Crystal record: Zr2Si3O10 (C2)

Zr2Si3O10 was modelled from Ge2Si3O10 (Imm2; itself made from SiO2 by substitution) by replacing Ge by Zr.

VASP relaxed the cell in r2SCAN, with PBE PAW potentials (O, Si, Zr_sv), a 520 eV cutoff, Gaussian smearing of 0.02 eV. That geometry also served for the hybrid HSE06@PBE (GPAW). A copy was also relaxed with PBE (VASP).

Computing times, on virtual CPUs of a shared server
Method | k-points | One run
r2SCAN (VASP) | 5×5×5 | not given
PBE (VASP) | 5×5×5 | not given
HSE06@PBE (GPAW) | 3×3×3 | 7.3 min on 8 CPUs
One run is the wall time to compute the 15-atom cell from scratch, at fixed geometry with those k-points, plus any analysis of its bands, orbitals and charges, which differs between methods.

To within 0.02 Å, the relaxed crystal has the higher symmetry Imm2. In a test of crystals so near a higher symmetry, about one in twenty had stopped over 1 meV per atom short of its minimum.

The crystal is monoclinic, C2 (No. 5), with a = 11.397 Å, b = 12.698 Å, c = 7.777 Å, β = 133.0°. Its sites are O 4c (0, 0.9165, 0.169), 4c (0.1579, 0.0672, 0.158), 2a (0, 0.2797, 0), 2a (0, 0.7371, 0), 4c (0.3421, 0.2529, 0.139), 4c (0.3416, 0.2529, 0.545); Si 2a (0, 0.9923, 0), 4c (0.0001, 0.7889, 0.191); Zr 4c (0.2149, 0.2171, 0.215).

At 0 K, the machine-learned potential MACE-MPA-0 finds no imaginary vibration at the zone centre.

Property | Method and value
Band gap (eV) | r2SCAN gives 5.84, HSE06@PBE gives 6.81, PBE gives 5.12
Formation energy (eV/atom) | r2SCAN gives −3.157, PBE gives −2.949
Volume per atom (Å³) | r2SCAN gives 27.45, PBE gives 27.91
Harmonic-mean electron mass (m_e) | r2SCAN gives 0.942, PBE gives 0.843

In r2SCAN the gap is indirect; the valence edge is mainly O p; the conduction edge is mainly Zr d and O s. mBJ in the program VASP has no result, as it failed a test of convergence.